Relaxed structures: Au2CuZn4

Films of Au2CuZn4 with (0001) faces were cut to different thicknesses. Each has the bulk's composition, and bare surfaces. Indices refer to the conventional cell of the ordered crystal (R-3m). The in-plane lattice was held at the bulk's, and all atoms relaxed.

The (0001) surface of Au2CuZn4 (R-3m), 6.8 Å film, relaxed in r2SCAN:
7
Lattice="4.3036 0 0 -2.1518 3.727 0 0 0 18.1879" pbc="T T F"
Zn 2.152 1.242 6.641
Au 0 0 7.377
Zn 0 2.485 8.115
Cu 2.152 1.242 9.094
Zn 0 0 10.073
Au 0 2.485 10.811
Zn 2.152 1.242 11.547

The (0001) surface of Au2CuZn4 (R-3m), 6.8 Å film, relaxed in PBEsol:
7
Lattice="4.2817 0 0 -2.1408 3.708 0 0 0 18.1879" pbc="T T F"
Zn 2.141 1.236 6.634
Au 0 0 7.383
Zn 0 2.472 8.125
Cu 2.141 1.236 9.094
Zn 0 0 10.063
Au 0 2.472 10.805
Zn 2.141 1.236 11.554

The (0001) surface of Au2CuZn4 (R-3m), 6.8 Å film, relaxed in r2SCAN+SOC:
7
Lattice="4.2966 0 0 -2.1483 3.7209 0 0 0 18.1879" pbc="T T F"
Zn 2.148 1.24 6.635
Au 0 0 7.386
Zn 0 2.481 8.108
Cu 2.148 1.24 9.094
Zn 0 0 10.08
Au 0 2.481 10.802
Zn 2.148 1.24 11.553

The (0001) surface of Au2CuZn4 (R-3m), 13.6 Å film, relaxed in r2SCAN:
14
Lattice="4.3036 0 0 -2.1518 3.727 0 0 0 24.984" pbc="T T F"
Zn 2.152 1.242 6.727
Au 0 0 7.241
Zn 0 2.485 7.985
Cu 2.152 1.242 9.283
Zn 0 0 9.946
Au 0 2.485 10.641
Zn 2.152 1.242 11.782
Zn 0 2.485 13.202
Au 2.152 1.242 14.343
Zn 0 0 15.038
Cu 0 2.485 15.701
Zn 2.152 1.242 16.999
Au 0 0 17.743
Zn 0 2.485 18.257

The (0001) surface of Au2CuZn4 (R-3m), 13.6 Å film, relaxed in PBEsol:
14
Lattice="4.2817 0 0 -2.1408 3.708 0 0 0 24.984" pbc="T T F"
Zn 2.141 1.236 6.736
Au 0 0 7.278
Zn 0 2.472 8.011
Cu 2.141 1.236 9.283
Zn 0 0 9.965
Au 0 2.472 10.648
Zn 2.141 1.236 11.782
Zn 0 2.472 13.202
Au 2.141 1.236 14.336
Zn 0 0 15.019
Cu 0 2.472 15.701
Zn 2.141 1.236 16.973
Au 0 0 17.706
Zn 0 2.472 18.248

The (0001) surface of Au2CuZn4 (R-3m), 13.6 Å film, relaxed in r2SCAN+SOC:
14
Lattice="4.2966 0 0 -2.1483 3.7209 0 0 0 24.984" pbc="T T F"
Zn 2.148 1.24 6.72
Au 0 0 7.26
Zn 0 2.481 7.991
Cu 2.148 1.24 9.279
Zn 0 0 9.956
Au 0 2.481 10.644
Zn 2.148 1.24 11.781
Zn 0 2.481 13.203
Au 2.148 1.24 14.34
Zn 0 0 15.028
Cu 0 2.481 15.705
Zn 2.148 1.24 16.993
Au 0 0 17.724
Zn 0 2.481 18.264

The (0001) surface of Au2CuZn4 (R-3m), 20.4 Å film, relaxed in r2SCAN:
21
Lattice="4.3036 0 0 -2.1518 3.727 0 0 0 31.7802" pbc="T T F"
Zn 2.152 1.242 6.635
Au 0 0 7.167
Zn 0 2.485 7.952
Cu 2.152 1.242 9.197
Zn 0 0 9.865
Au 0 2.485 10.62
Zn 2.152 1.242 11.69
Zn 0 2.485 13.223
Au 2.152 1.242 14.234
Zn 0 0 14.906
Cu 0 2.485 15.89
Zn 2.152 1.242 16.874
Au 0 0 17.546
Zn 0 2.485 18.557
Zn 0 0 20.09
Au 0 2.485 21.16
Zn 2.152 1.242 21.915
Cu 0 0 22.583
Zn 0 2.485 23.828
Au 2.152 1.242 24.613
Zn 0 0 25.145

The (0001) surface of Au2CuZn4 (R-3m), 20.4 Å film, relaxed in PBEsol:
21
Lattice="4.2817 0 0 -2.1408 3.708 0 0 0 31.7802" pbc="T T F"
Zn 2.141 1.236 6.671
Au 0 0 7.227
Zn 0 2.472 7.997
Cu 2.141 1.236 9.224
Zn 0 0 9.909
Au 0 2.472 10.646
Zn 2.141 1.236 11.715
Zn 0 2.472 13.237
Au 2.141 1.236 14.253
Zn 0 0 14.9
Cu 0 2.472 15.89
Zn 2.141 1.236 16.881
Au 0 0 17.527
Zn 0 2.472 18.544
Zn 0 0 20.065
Au 0 2.472 21.134
Zn 2.141 1.236 21.872
Cu 0 0 22.557
Zn 0 2.472 23.784
Au 2.141 1.236 24.553
Zn 0 0 25.109

The (0001) surface of Au2CuZn4 (R-3m), 20.4 Å film, relaxed in r2SCAN+SOC:
21
Lattice="4.2966 0 0 -2.1483 3.7209 0 0 0 31.7802" pbc="T T F"
Zn 2.148 1.24 6.64
Au 0 0 7.196
Zn 0 2.481 7.959
Cu 2.148 1.24 9.205
Zn 0 0 9.89
Au 0 2.481 10.626
Zn 2.148 1.24 11.698
Zn 0 2.481 13.224
Au 2.148 1.24 14.239
Zn 0 0 14.905
Cu 0 2.481 15.89
Zn 2.148 1.24 16.875
Au 0 0 17.541
Zn 0 2.481 18.557
Zn 0 0 20.082
Au 0 2.481 21.154
Zn 2.148 1.24 21.89
Cu 0 0 22.575
Zn 0 2.481 23.821
Au 2.148 1.24 24.584
Zn 0 0 25.141
